Relaxed structures: Bi3InS6

One point defect at a time was put into Bi3InS6: Bi-on-In antisite; Bi vacancy (site 1 of 2). The perfect cell has 40 atoms. Its lattice was held, and the atoms relaxed.

Bi3InS6 (Cmc21), relaxed in r2SCAN:
{"group": "Cmc2_1", "cell": {"a": 11.142, "b": 13.798, "c": 6.672}, "sites": [["Bi", "4a", 0, 0.0995, 0.0054], ["Bi", "8b", 0.1883, 0.3935, 0.0566], ["In", "4a", 0, 0.3028, 0.6041], ["S", "4a", 0, 0.2785, 0.2439], ["S", "4a", 0, 0.4609, 0.7791], ["S", "8b", 0.1612, 0.028, 0.2806], ["S", "8b", 0.17, 0.2304, 0.795]]}

Bi3InS6 (Cmc21), relaxed in r2SCAN+SOC:
{"group": "Cmc2_1", "cell": {"a": 11.295, "b": 13.942, "c": 6.679}, "sites": [["Bi", "4a", 0, 0.1005, 0.0288], ["Bi", "8b", 0.1873, 0.3885, 0.0366], ["In", "4a", 0, 0.2999, 0.6056], ["S", "4a", 0, 0.2784, 0.2454], ["S", "4a", 0, 0.4566, 0.7841], ["S", "8b", 0.16, 0.0269, 0.2852], ["S", "8b", 0.1701, 0.2309, 0.7947]]}

A neutral Bi-on-In antisite in Bi3InS6 (Cmc21), 40-atom cell, relaxed in r2SCAN:
40
Lattice="-5.5712 -6.899 -6.6721 -5.5712 6.899 -6.6721 5.5712 6.899 -6.6721" pbc="T T T"
S -3.78 7.316 -14.826
S -7.442 3.656 -14.708
S -3.7 3.656 -14.708
S -1.903 10.637 -14.706
Bi -5.571 5.487 -13.247
Bi -2.096 8.458 -13.002
Bi -7.737 1.437 -12.913
Bi -3.405 1.437 -12.913
In 0 4.085 -12.696
S -5.571 3.088 -11.711
S 0 9.937 -11.674
S -9.258 -0.486 -11.543
S -1.885 -0.486 -11.543
S 0 6.263 -11.519
S -3.77 6.535 -11.478
S -1.911 3.103 -11.446
S -5.571 -0.281 -11.079
Bi 0 1.362 -9.998
Bi -2.012 5.461 -9.67
Bi 2.012 5.461 -9.67
Bi -7.72 -1.448 -9.541
Bi -3.422 -1.448 -9.541
In -5.571 2.73 -9.312
In 0 9.51 -9.28
S 0 3.69 -8.687
S -5.571 -3.059 -8.409
S -1.791 0.417 -8.154
S 0 7.229 -8.237
S -3.783 7.294 -8.141
S 3.783 7.294 -8.141
S -5.571 0.623 -7.974
S -3.668 3.738 -8.034
Bi -5.571 5.527 -6.674
Bi -3.475 1.559 -6.33
Bi 0 4.498 -5.988
S -3.66 -3.796 -4.774
S -1.801 -0.364 -4.805
S -1.85 3.246 -4.672
S 1.85 3.246 -4.672
Bi 0 1.365 -3.318

A neutral Bi-on-In antisite in Bi3InS6 (Cmc21), 40-atom cell, relaxed in PBEsol:
40
Lattice="-5.4949 -6.8156 -6.6432 -5.4949 6.8156 -6.6432 5.4949 6.8156 -6.6432" pbc="T T T"
S -3.735 7.238 -14.767
S -7.359 3.627 -14.634
S -3.631 3.627 -14.634
S -1.883 10.49 -14.641
Bi -5.495 5.449 -13.301
Bi -2.051 8.278 -12.873
Bi -7.574 1.391 -12.828
Bi -3.415 1.391 -12.828
In 0 4.083 -12.626
S -5.495 3.069 -11.679
S 0 9.822 -11.632
S -9.143 -0.473 -11.493
S -1.847 -0.473 -11.493
S 0 6.275 -11.474
S -1.896 3.085 -11.369
S -3.719 6.451 -11.447
S -5.495 -0.208 -11.086
Bi 0 1.335 -10.042
Bi -2.015 5.384 -9.588
Bi 2.015 5.384 -9.588
Bi -7.59 -1.39 -9.469
Bi -3.4 -1.39 -9.469
In -5.495 2.659 -9.285
In 0 9.401 -9.241
S 0 3.648 -8.633
S -5.495 -3.027 -8.371
S -1.76 0.423 -8.123
S 0 7.142 -8.148
S -3.718 7.201 -8.122
S 3.718 7.201 -8.122
S -5.495 0.537 -7.973
S -3.612 3.674 -7.997
Bi -5.495 5.46 -6.713
Bi -3.444 1.462 -6.229
Bi 0 4.423 -5.98
S -1.776 -0.365 -4.803
S -3.599 -3.73 -4.726
S -1.855 3.201 -4.635
S 1.855 3.201 -4.635
Bi 0 1.353 -3.346

A neutral Bi-on-In antisite in Bi3InS6 (Cmc21), 40-atom cell, relaxed in r2SCAN+SOC:
40
Lattice="-5.6474 -6.971 -6.6791 -5.6474 6.971 -6.6791 5.6474 6.971 -6.6791" pbc="T T T"
S -3.822 7.391 -14.836
S -7.537 3.665 -14.73
S -3.758 3.665 -14.73
S -1.934 10.773 -14.718
Bi 0 12.519 -13.261
Bi -5.647 5.495 -13.106
Bi -2.127 8.61 -13.1
Bi -7.911 1.476 -12.967
Bi -3.384 1.476 -12.967
In 0 4.05 -12.717
S -5.647 3.099 -11.71
S 0 10.048 -11.687
S -9.376 -0.508 -11.551
S -1.919 -0.508 -11.551
S 0 6.259 -11.578
S -1.931 3.105 -11.477
S -3.833 6.611 -11.457
S -5.647 -0.337 -11.034
Bi 0 1.372 -9.931
Bi -1.982 5.558 -9.718
Bi 1.982 5.558 -9.718
Bi -7.845 -1.498 -9.571
Bi -3.45 -1.498 -9.571
In -5.647 2.835 -9.303
In 0 9.619 -9.287
S 0 3.736 -8.731
S -5.647 -3.092 -8.425
S 0 7.29 -8.337
S -1.825 0.42 -8.157
S -3.85 7.367 -8.135
S 3.85 7.367 -8.135
S -5.647 0.701 -7.996
S -3.713 3.802 -8.039
Bi -3.52 1.639 -6.421
Bi 0 4.565 -5.96
S -3.717 -3.866 -4.798
S -1.815 -0.36 -4.778
S -1.862 3.293 -4.681
S 1.862 3.293 -4.681
Bi 0 1.402 -3.271

A neutral Bi vacancy (site 1 of 2) in Bi3InS6 (Cmc21), 40-atom cell, relaxed in r2SCAN:
39
Lattice="-5.5712 -6.899 -6.6721 -5.5712 6.899 -6.6721 5.5712 6.899 -6.6721" pbc="T T T"
S -7.417 3.8 -14.68
S -3.725 3.8 -14.68
S -3.777 7.279 -14.715
S -1.848 10.535 -14.702
Bi -5.571 5.668 -13.526
Bi -7.639 1.553 -13.027
Bi -3.503 1.553 -13.027
Bi -2.118 8.576 -12.82
In 0 4.266 -12.738
S -9.352 -0.32 -11.674
S -1.79 -0.32 -11.674
S -5.571 2.945 -11.73
S 0 10.022 -11.697
S -5.571 -0.696 -11.536
S -1.857 3.181 -11.431
S 0 6.332 -11.378
S -3.877 6.673 -10.687
Bi 0 1.258 -10.119
Bi -7.528 -1.429 -9.641
Bi -3.614 -1.429 -9.641
Bi -1.947 5.294 -9.561
Bi 1.947 5.294 -9.561
In -5.571 2.56 -9.324
In 0 9.608 -9.299
S -3.817 7.293 -8.636
S 3.817 7.293 -8.636
S -5.571 -3.055 -8.454
S 0 3.6 -8.317
S -5.571 0.377 -8.248
S 0 7.447 -8.102
S -1.794 0.38 -8.042
S -3.723 3.636 -8.03
Bi -5.571 5.682 -6.937
Bi -3.454 1.677 -6.148
In 0 3.928 -5.918
S -3.714 -3.718 -4.759
S -1.937 3.145 -4.628
S 1.937 3.145 -4.628
S -1.694 -0.226 -4.014

A neutral Bi vacancy (site 1 of 2) in Bi3InS6 (Cmc21), 40-atom cell, relaxed in PBEsol:
39
Lattice="-5.4949 -6.8156 -6.6432 -5.4949 6.8156 -6.6432 5.4949 6.8156 -6.6432" pbc="T T T"
S -7.326 3.752 -14.602
S -3.663 3.752 -14.602
S -3.717 7.189 -14.649
S -1.836 10.443 -14.618
Bi -5.495 5.564 -13.425
Bi -7.531 1.451 -12.944
Bi -3.459 1.451 -12.944
In 0 4.21 -12.684
Bi -2.073 8.359 -12.703
S -5.495 2.92 -11.695
S 0 9.907 -11.668
S -9.222 -0.351 -11.623
S -1.768 -0.351 -11.623
S -5.495 -0.587 -11.508
S -1.841 3.114 -11.368
S 0 6.31 -11.379
S -3.807 6.647 -10.752
Bi 0 1.249 -10.097
Bi -7.459 -1.41 -9.574
Bi -3.531 -1.41 -9.574
Bi -1.934 5.243 -9.485
Bi 1.934 5.243 -9.485
In -5.495 2.553 -9.277
In 0 9.489 -9.269
S -3.762 7.257 -8.68
S 3.762 7.257 -8.68
S -5.495 -3.036 -8.423
S 0 3.574 -8.277
S -5.495 0.406 -8.131
S 0 7.305 -8.102
S -1.778 0.374 -8.006
S -3.659 3.628 -7.974
Bi -5.495 5.595 -6.965
Bi -3.422 1.543 -6.06
In 0 3.925 -5.867
S -3.654 -3.701 -4.725
S -1.919 3.129 -4.57
S 1.919 3.129 -4.57
S -1.688 -0.169 -4.108

A neutral Bi vacancy (site 1 of 2) in Bi3InS6 (Cmc21), 40-atom cell, relaxed in r2SCAN+SOC:
39
Lattice="-5.6474 -6.971 -6.6791 -5.6474 6.971 -6.6791 5.6474 6.971 -6.6791" pbc="T T T"
In -5.647 2.786 -16.021
S -1.877 10.597 -14.783
S -7.506 3.84 -14.727
S -3.789 3.84 -14.727
S -3.841 7.333 -14.722
Bi -5.647 5.74 -13.557
Bi -7.686 1.61 -13.129
Bi -3.609 1.61 -13.129
Bi -2.162 8.738 -12.913
In 0 4.296 -12.776
S -5.647 2.981 -11.753
S 0 10.121 -11.736
S -5.647 -0.748 -11.583
S -9.498 -0.28 -11.65
S -1.797 -0.28 -11.65
S -1.883 3.255 -11.474
S 0 6.363 -11.406
S -3.915 6.814 -10.432
Bi 0 1.234 -10.105
Bi -7.591 -1.417 -9.686
Bi -3.704 -1.417 -9.686
Bi -1.93 5.268 -9.649
Bi 1.93 5.268 -9.649
In -5.647 2.556 -9.359
S -5.647 -3.078 -8.495
S -3.887 7.317 -8.421
S 3.887 7.317 -8.421
S -5.647 0.347 -8.325
S 0 3.586 -8.32
S -3.771 3.626 -8.104
S 0 7.585 -8.145
S -1.806 0.362 -8.043
Bi -5.647 5.704 -6.803
Bi -3.485 1.767 -6.234
In 0 3.936 -5.939
S -3.764 -3.716 -4.795
S -1.968 3.177 -4.673
S 1.968 3.177 -4.673
S -1.732 -0.157 -3.753
